Relaxed structures: SnMgTiTe4

One point defect at a time was put into a sheet of SnMgTiTe4: Ti vacancy; Sn-on-Mg antisite. The perfect cell has 28 atoms. Its lattice was held, and the atoms relaxed.

A neutral Ti vacancy in a sheet of SnMgTiTe4, 28-atom cell, relaxed in PBE:
27
Lattice="-8.2151 0 0 4.1075 -7.1144 0 0 0 24.0578" pbc="T T F"
Te 2.054 -3.557 6.379
Te -4.009 -7.057 6.571
Te -0.099 -7.057 6.571
Te -2.054 -3.671 6.571
Mg 2.054 -5.873 7.933
Mg -4.155 -2.399 7.933
Mg 0.048 -2.399 7.933
Mg -2.054 -5.929 8.307
Te -2.054 -1.186 10.101
Te -4.178 -4.702 10.214
Te 0.07 -4.702 10.214
Te -6.161 -1.267 10.214
Sn -2.054 -3.53 11.953
Sn -4.084 -0.013 11.953
Sn -0.023 -0.013 11.953
Sn 2.054 -3.557 12.458
Te -2.054 -5.929 14.229
Te 2.054 -5.909 14.299
Te -4.124 -2.381 14.299
Te 0.017 -2.381 14.299
Ti -4.053 -4.774 15.975
Ti -0.054 -4.774 15.975
Ti -6.161 -1.123 15.975
Te -4.04 -7.075 17.346
Te -0.068 -7.075 17.346
Te -2.054 -3.635 17.346
Te 2.054 -3.557 17.391

A neutral Sn-on-Mg antisite in a sheet of SnMgTiTe4, 28-atom cell, spin-polarized, relaxed in PBE:
28
Lattice="-8.2151 0 0 4.1075 -7.1144 0 0 0 24.0578" pbc="T T F"
Te -4.108 -7.003 6.348
Te -6.064 -3.613 6.348
Te -2.151 -3.613 6.348
Te -4.108 0 6.609
Sn 0 -2.371 7.676
Mg -2.087 -5.91 7.915
Mg 2.087 -5.91 7.915
Mg -4.108 -2.41 7.915
Te -4.108 -4.743 10.133
Te 0 -4.744 10.173
Te -6.161 -1.185 10.173
Te -2.054 -1.185 10.173
Sn -2.041 -3.55 11.994
Sn 2.041 -3.55 11.994
Sn -4.108 0 11.961
Sn 0 -0.015 11.994
Te -2.043 -5.935 14.402
Te 2.043 -5.935 14.402
Te -4.108 -2.359 14.402
Te 0 -2.371 14.385
Ti -4.108 -4.743 16.037
Ti 0 -4.739 16.064
Ti -6.164 -1.188 16.064
Ti -2.051 -1.188 16.064
Te -4.108 -7.108 17.571
Te -6.156 -3.56 17.571
Te -2.059 -3.56 17.571
Te -4.108 0 17.579
